Crystal record: Ni2AuAg (Fm-3m)

Ni2AuAg was derived from Ni2AuSn (Fm-3m) by replacing Sn by Ag.

How was it computed?
The geometry is from r2SCAN (our DFT code, 500 eV cutoff) under symmetry constraints. Values from the hybrid HSE06 (our DFT code), PBEsol (our DFT code) and the machine-learned potential MACE-MPA-0 follow a separate relaxation.

Computing times, on virtual CPUs of a shared AMD EPYC server
Method | k-points | One run
r2SCAN (our DFT code) | 10×10×10 | 35 s on 1 CPU
r2SCAN (VASP) | 10×10×10 | not given
PBEsol (our DFT code) | 10×10×10 | 25 s on 1 CPU
r2SCAN+SOC (VASP) | 10×10×10 | not given
LAK (VASP) | 10×10×10 | not given
HSE06 (our DFT code) | 8×8×8 | 35 s on 6 CPUs
MACE-MPA-0 | n/a | 1.2 s on 1 CPU
PBEsol+DMFT (w2dynamics) | 18×18×18 | not given
One run is the wall time to compute the 4-atom cell from scratch, at fixed geometry with those k-points, plus any analysis of its bands, orbitals and charges, which differs between methods. DMFT's k-points and times are for primitive cells, which can have fewer atoms, and one run covers its bands and all the iterations of its loop.

r2SCAN tends to overstate a metal's moments. HSE06 tends to make a metal's bands too wide and its moments too large, so a GGA is often nearer to measurement. The density of states is a broadened average over interpolated bands, and can be 20% or more from the value at the Fermi level itself. The spins were started parallel, and another order may lie lower. A review of the runs doubts the bulk modulus and shear modulus from HSE06 (our DFT code), as the run may have ended in a false, metastable or unconverged electronic or spin state.

Where are the atoms?
The crystal is cubic (Fm-3m). Its primitive cell in extended XYZ format, in Å:
4
Lattice="0 3.0246 3.0246 3.0246 0 3.0246 3.0246 3.0246 0" pbc="T T T"
Ni 1.512 1.512 1.512
Ni 4.537 4.537 4.537
Ag 3.025 3.025 3.025
Au 0 0 0

What does the calculation predict?
Property | r2SCAN | HSE06 | PBEsol | MACE-MPA-0
Formation energy (eV/atom) | 0.230 | n/a | 0.184 | 0.208
Spin moment per atom (μB) | 0.20 | 0.40 | 0.12 | n/a
Volume per atom (Å³) | 13.83 | n/a | 13.53 | 14.49
Bulk modulus (GPa) | n/a | n/a | 178 | n/a
Density of states at E_F (states/eV per atom) | 1.09 | 0.78 | 1.38 | n/a
Shear modulus (GPa) | n/a | n/a | 41 | n/a

It has no band gap in r2SCAN, and the states at the Fermi level are mainly Ni d. It has none in HSE06 either. GAM in the program VASP disagrees on the bulk modulus, giving 107 GPa. Dynamical mean-field theory (PBEsol+DMFT in w2dynamics; U = 8.5 eV and J = 0.93 eV on Ni d) describes the paramagnet at 600 K. Such results depend on U and J. The paramagnet is a Fermi liquid. It has a mass enhancement of 2.9 and no large unscreened d moment.

What is known of its stability?
At 0 K, r2SCAN finds no imaginary vibration at the zone centre, though MACE-MPA-0 finds almost no stiffness against one strain. In r2SCAN it is unstable against its elements.